Al5B2As7 (R3m)

This crystal was built from Ga5B2N7 (R3m; itself made from GaN by substitution) by replacing Ga by Al, then replacing N by As.

r2SCAN: meta-GGA DFT (VASP), gave the structure
HSE06: hybrid DFT (VASP), at the r2SCAN geometry
PBEsol: plane-wave DFT (VASP), relaxed for itself

Computing times, on virtual CPUs of a shared AMD EPYC server
Method | k-points | One run
r2SCAN (VASP) | 8×8×8 | 2.6 min on 6 CPUs
PBEsol (VASP) | 8×8×8 | 2.5 min on 4 CPUs
SCAN (VASP) | 8×8×8 | 36 min on 2 CPUs
HSE06 (VASP) | 4×4×4 | 7.8 min on 16 CPUs
One run is the wall time to compute the 14-atom cell from scratch, at fixed geometry with those k-points, plus any analysis of its bands, orbitals and charges, which differs between methods.

The crystal is trigonal, R3m (No. 160, hexagonal axes), with a = 3.845 Å, c = 66.734 Å. Its sites are B 3a (0, 0, 0.5731), 3a (0, 0, 0.7146); As 3a (0, 0, 0.3210), 3a (0, 0, 0.6042), 3a (0, 0, 0.8966), 3a (0, 0, 0.1795), 3a (0, 0, 0.4626), 3a (0, 0, 0.7458), 3a (0, 0, 0.0382); Al 3a (0, 0, 0.0013), 3a (0, 0, 0.2845), 3a (0, 0, 0.8597), 3a (0, 0, 0.1429), 3a (0, 0, 0.4260). Al has 4 As at 2.40 to 2.46 Å; B has 4 As at 2.08 to 2.31 Å.

Property | r2SCAN | HSE06 | PBEsol
Band gap (eV) | 0.67 | 1.17 | 0.35
Formation energy (eV/atom) | −0.295 | n/a | −0.135
Volume per atom (Å³) | 20.35 | n/a | 20.29
Harmonic-mean electron mass (m_e) | 0.120 | n/a | 0.102
Harmonic-mean hole mass (m_e) | 0.22 | n/a | 0.18

In r2SCAN the gap is direct; the valence edge is mainly As p; the conduction edge is mainly B s and As s.

At 0 K, the machine-learned potential PET-OMAD-S finds no imaginary vibration in a supercell of 56 atoms.